Relaxed structures: AgCo7O8

A uniaxial stress strained AgCo7O8 along [0001]. Positive strain is tensile. Indices refer to the conventional cell of the ordered crystal (R-3m). On the cubic axes of the simpler crystal in which Ag and Co aren't told apart, [0001] is of the type <111>. The atoms and the rest of the lattice relaxed, so that the only stress is the imposed one.

AgCo7O8 (R-3m), -1.5% uniaxial strain along [0001], spin-polarized, relaxed in PBE (VASP):
{"group": "R-3m", "cell": {"a": 5.929, "c": 15.378}, "sites": [["Ag", "3b", 0, 0, 0.5], ["Co", "3a", 0, 0, 0], ["Co", "9d", 0, 0.5, 0.5], ["Co", "9e", 0, 0.5, 0], ["O", "6c", 0, 0, 0.2455], ["O", "18h", 0.0318, 0.5159, 0.7387]]}

AgCo7O8 (R-3m), +1.5% uniaxial strain along [0001], spin-polarized, relaxed in PBE (VASP):
{"group": "R-3m", "cell": {"a": 5.844, "c": 15.847}, "sites": [["Ag", "3b", 0, 0, 0.5], ["Co", "3a", 0, 0, 0], ["Co", "9d", 0, 0.5, 0.5], ["Co", "9e", 0, 0.5, 0], ["O", "6c", 0, 0, 0.2427], ["O", "18h", 0.0286, 0.5143, 0.7376]]}

AgCo7O8 (R-3m), +3% uniaxial strain along [0001], other dimensions held, spin-polarized, relaxed in PBE (VASP):
{"group": "R-3m", "cell": {"a": 5.886, "c": 16.081}, "sites": [["Ag", "3b", 0, 0, 0.5], ["Co", "3a", 0, 0, 0], ["Co", "9d", 0, 0.5, 0.5], ["Co", "9e", 0, 0.5, 0], ["O", "6c", 0, 0, 0.2402], ["O", "18h", 0.0274, 0.5137, 0.7364]]}
